CsRbBr2F4 (R-3m)

This crystal was built from RbBrCl2 (R-3m) by making a 1 + 1 superlattice of Rb and Cs (0001) planes (on the ordered crystal's own axes), then replacing Cl by F.

Method
Structure relaxed by HSE06 in the program VASP. Relaxed separately: r2SCAN (VASP) and the machine-learned potential PET-MAD-S 1.6.

Computing times, on virtual CPUs of a shared AMD EPYC server
Method | k-points | One run
HSE06 (VASP) | 2×2×2 | 3.3 min on 1 CPU
r2SCAN (VASP) | 6×6×6 | 2.8 min on 4 CPUs
DD-r2SCANH (VASP) | 3×3×3 | 2.9 min on 8 CPUs
PET-MAD-S 1.6 | n/a | under 1 s on 1 CPU
One run is the wall time to compute the 8-atom cell from scratch, at fixed geometry with those k-points, plus any analysis of its bands, orbitals and charges, which differs between methods. One run of DD-r2SCANH (VASP) leaves out the run for its permittivity. Semilocal runs correct the energies, forces and stresses of HSE06 (VASP) for a coarse k-mesh, and a single run's time leaves them out.

A machine-learned potential finds that this structure, once disturbed, distorts and gains at least 43 meV per atom. The formation energy's elemental references include the Br2 molecule. The HSE06 k-mesh is coarse, which can put its gap about 0.1 eV off.

Structure
The crystal is trigonal (R-3m). Its primitive cell in POSCAR format:
CsRbBr2F4
1.0
5.7777 0 0
2.8889 5.0037 0
-2.8889 1.6679 6.5459
F Br Cs Rb
4 2 1 1
Direct
0.3053 0.8474 0.4579
0.2976 0.3512 0.9464
0.7024 0.6488 0.0536
0.6947 0.1526 0.5421
0.4968 0.2516 0.2452
0.5032 0.7484 0.7548
0 0 0
0 0.5 0.5

Stability
At 0 K, HSE06 finds almost no stiffness against one strain, though PBEsol in the program GPAW finds no imaginary vibration at the zone centre.

Properties
Property | HSE06 | r2SCAN | PET-MAD-S 1.6
Band gap (eV) | 5.03 | 3.52 | n/a
Formation energy (eV/atom) | −1.792 | −1.936 | −1.945
Volume per atom (Å³) | 23.66 | 22.29 | 22.31
Bulk modulus (GPa) | n/a | 21 | 19
Harmonic-mean electron mass (m_e) | n/a | 1.650 | n/a
Harmonic-mean hole mass (m_e) | n/a | 2.39 | n/a

In HSE06 the gap is indirect; the valence edge is mainly Br p and F p; the conduction edge is mainly Br p and F p. Local-orbital LDA in the program SIESTA disagrees on the volume per atom, giving 19.10 Å³. The hybrid DD-r2SCANH in the program VASP disagrees on the band gap, giving 7.36 eV.